Relaxed structures: Fe2CoPd

Biaxial strain was applied to Fe2CoPd in the (001) plane. Positive strain is tensile. Indices refer to the conventional cell of the ordered crystal (P4/mmm). The atoms and the rest of the lattice relaxed, so that the only stress is the imposed one.

Fe2CoPd (P4/mmm), -1.2% biaxial strain in the (001) plane, spin-polarized, relaxed in PBE (VASP):
{"group": "P4/mmm", "cell": {"a": 2.71, "c": 6.853}, "sites": [["Co", "1d", 0.5, 0.5, 0.5], ["Fe", "2g", 0, 0, 0.2762], ["Pd", "1c", 0.5, 0.5, 0]]}

Fe2CoPd (P4/mmm), -2.4% biaxial strain in the (001) plane, spin-polarized, relaxed in PBE (VASP):
{"group": "P4/mmm", "cell": {"a": 2.677, "c": 6.959}, "sites": [["Co", "1d", 0.5, 0.5, 0.5], ["Fe", "2g", 0, 0, 0.2757], ["Pd", "1c", 0.5, 0.5, 0]]}

Fe2CoPd (P4/mmm), -3.6% biaxial strain in the (001) plane, spin-polarized, relaxed in PBE (VASP):
{"group": "P4/mmm", "cell": {"a": 2.644, "c": 7.079}, "sites": [["Co", "1d", 0.5, 0.5, 0.5], ["Fe", "2g", 0, 0, 0.2746], ["Pd", "1c", 0.5, 0.5, 0]]}

Fe2CoPd (P4/mmm), -3.6% biaxial strain in the (001) plane, other dimensions held, spin-polarized, relaxed in PBE (VASP):
{"group": "P4/mmm", "cell": {"a": 2.644, "c": 6.75}, "sites": [["Co", "1d", 0.5, 0.5, 0.5], ["Fe", "2g", 0, 0, 0.2751], ["Pd", "1c", 0.5, 0.5, 0]]}
